Relaxed structures: BaPtSi

One point defect at a time was put into BaPtSi: Pt vacancy; Si-on-Pt antisite. The perfect cell has 24 atoms. Its lattice was held, and the atoms relaxed.

BaPtSi (P213), relaxed in PBE (GPAW):
{"group": "P2_13", "cell": {"a": 6.723}, "sites": [["Ba", "4a", 0.1162, 0.3838, 0.6162], ["Pt", "4a", 0.1562, 0.1562, 0.1562], ["Si", "4a", 0.0959, 0.9041, 0.4041]]}

A neutral Pt vacancy in BaPtSi (P213), 24-atom cell, relaxed in PBE (GPAW):
{"group": "R3", "cell": {"a": 9.508, "c": 23.289}, "sites": [["Ba", "3a", 0, 0, 0.047], ["Ba", "3a", 0, 0, 0.5592], ["Ba", "9b", 0.009, 0.7522, 0.8164], ["Ba", "9b", 0.0102, 0.7559, 0.3141], ["Pt", "3a", 0, 0, 0.4221], ["Pt", "9b", 0.0393, 0.2677, 0.694], ["Pt", "9b", 0.0436, 0.2701, 0.192], ["Si", "3a", 0, 0, 0.1979], ["Si", "3a", 0, 0, 0.7051], ["Si", "9b", 0.0915, 0.3801, 0.5998], ["Si", "9b", 0.104, 0.3964, 0.0992]]}

A neutral Si-on-Pt antisite in BaPtSi (P213), 24-atom cell, relaxed in PBE (GPAW):
{"group": "R3", "cell": {"a": 9.508, "c": 23.289}, "sites": [["Ba", "3a", 0, 0, 0.0575], ["Ba", "3a", 0, 0, 0.5595], ["Ba", "9b", 0.0066, 0.7513, 0.8131], ["Ba", "9b", 0.0074, 0.7556, 0.3138], ["Pt", "3a", 0, 0, 0.4225], ["Pt", "9b", 0.0357, 0.268, 0.1927], ["Pt", "9b", 0.0415, 0.2701, 0.6941], ["Si", "3a", 0, 0, 0.2019], ["Si", "3a", 0, 0, 0.7033], ["Si", "3a", 0, 0, 0.9133], ["Si", "9b", 0.1023, 0.3968, 0.0999], ["Si", "9b", 0.1026, 0.3918, 0.6004]]}
